Relaxed structures: GaAlBP3

In GaAlBP3, a fraction x of the P atoms was replaced by As. Every composition used one cell of 12 atoms with 6 of these sites, and the atoms and the lattice relaxed.

GaAlBP3 (Imm2), relaxed in HSE06 (VASP):
{"group": "Imm2", "cell": {"a": 3.594, "b": 3.609, "c": 15.929}, "sites": [["Al", "2a", 0, 0, 0.6598], ["B", "2a", 0, 0, 0.9994], ["Ga", "2a", 0, 0, 0.3412], ["P", "2b", 0, 0.5, 0.0666], ["P", "2b", 0, 0.5, 0.4325], ["P", "2b", 0, 0.5, 0.7504]]}

Ga2Al2B2AsP5 (C2), relaxed in PBEsol (VASP) (doubtful: it relaxed to a cell whose proportions differ from the given one's by over 8%):
{"group": "C2", "cell": {"a": 5.114, "b": 16.033, "c": 5.114, "beta": 90.31}, "sites": [["Al", "4c", 0.244, 0.4079, 0.7567], ["As", "2b", 0, 0.0005, 0.5], ["B", "4c", 0.2499, 0.7492, 0.7471], ["Ga", "4c", 0.245, 0.5935, 0.2445], ["P", "2a", 0, 0.1836, 0], ["P", "2a", 0, 0.5013, 0], ["P", "2a", 0, 0.8149, 0], ["P", "2b", 0, 0.3155, 0.5], ["P", "2b", 0, 0.683, 0.5]]}

Ga2Al2B2AsP5 (C2), relaxed in r2SCAN (VASP):
{"group": "C2", "cell": {"a": 5.135, "b": 16.035, "c": 5.134, "beta": 90.3}, "sites": [["Al", "4c", 0.2445, 0.9083, 0.2561], ["As", "2a", 0, 0.5002, 0], ["B", "4c", 0.2499, 0.7493, 0.7528], ["Ga", "4c", 0.245, 0.0929, 0.7446], ["P", "2a", 0, 0.1824, 0], ["P", "2a", 0, 0.8167, 0], ["P", "2b", 0, 0.0007, 0.5], ["P", "2b", 0, 0.3162, 0.5], ["P", "2b", 0, 0.6828, 0.5]]}

GaAlBAs2P (C2), relaxed in PBEsol (VASP) (doubtful: it relaxed to a cell whose proportions differ from the given one's by over 8%):
{"group": "C2", "cell": {"a": 5.237, "b": 16.335, "c": 5.23, "beta": 90.3}, "sites": [["Al", "4c", 0.2449, 0.908, 0.2358], ["As", "2a", 0, 0.1813, 0], ["As", "2a", 0, 0.5033, 0], ["As", "2b", 0, 0.3178, 0.5], ["As", "2b", 0, 0.9982, 0.5], ["B", "4c", 0.233, 0.7492, 0.7499], ["Ga", "4c", 0.2453, 0.5933, 0.2638], ["P", "2a", 0, 0.814, 0], ["P", "2b", 0, 0.6844, 0.5]]}

GaAlBAs2P (C2), relaxed in r2SCAN (VASP):
{"group": "C2", "cell": {"a": 5.256, "b": 16.33, "c": 5.248, "beta": 90.29}, "sites": [["Al", "4c", 0.2449, 0.4084, 0.7375], ["As", "2a", 0, 0.4983, 0], ["As", "2a", 0, 0.8187, 0], ["As", "2b", 0, 0.0024, 0.5], ["As", "2b", 0, 0.6806, 0.5], ["B", "4c", 0.2334, 0.2494, 0.25], ["Ga", "4c", 0.2452, 0.0927, 0.7624], ["P", "2a", 0, 0.1836, 0], ["P", "2b", 0, 0.3154, 0.5]]}

Ga2Al2B2As5P (C2), relaxed in PBEsol (VASP) (doubtful: it relaxed to a cell whose proportions differ from the given one's by over 8%):
{"group": "C2", "cell": {"a": 5.276, "b": 16.443, "c": 5.277, "beta": 90.54}, "sites": [["Al", "4c", 0.249, 0.4103, 0.7549], ["As", "2a", 0, 0.1806, 0], ["As", "2a", 0, 0.5029, 0], ["As", "2a", 0, 0.8154, 0], ["As", "2b", 0, 0.0004, 0.5], ["As", "2b", 0, 0.3165, 0.5], ["B", "4c", 0.2412, 0.7472, 0.7414], ["Ga", "4c", 0.2442, 0.5933, 0.2588], ["P", "2b", 0, 0.6827, 0.5]]}

Ga2Al2B2As5P (C2), relaxed in r2SCAN (VASP):
{"group": "C2", "cell": {"a": 5.293, "b": 16.434, "c": 5.294, "beta": 90.5}, "sites": [["Al", "4c", 0.2493, 0.4106, 0.7541], ["As", "2a", 0, 0.1799, 0], ["As", "2a", 0, 0.5022, 0], ["As", "2a", 0, 0.8166, 0], ["As", "2b", 0, 0.0002, 0.5], ["As", "2b", 0, 0.3176, 0.5], ["B", "4c", 0.2414, 0.7474, 0.7416], ["Ga", "4c", 0.2444, 0.5928, 0.2578], ["P", "2b", 0, 0.6819, 0.5]]}

GaAlBAs3 (Imm2), relaxed in HSE06 (VASP):
{"group": "Imm2", "cell": {"a": 3.758, "b": 3.773, "c": 16.546}, "sites": [["Al", "2a", 0, 0, 0.6602], ["As", "2b", 0, 0.5, 0.0679], ["As", "2b", 0, 0.5, 0.4315], ["As", "2b", 0, 0.5, 0.7502], ["B", "2a", 0, 0, 0.9996], ["Ga", "2a", 0, 0, 0.3406]]}
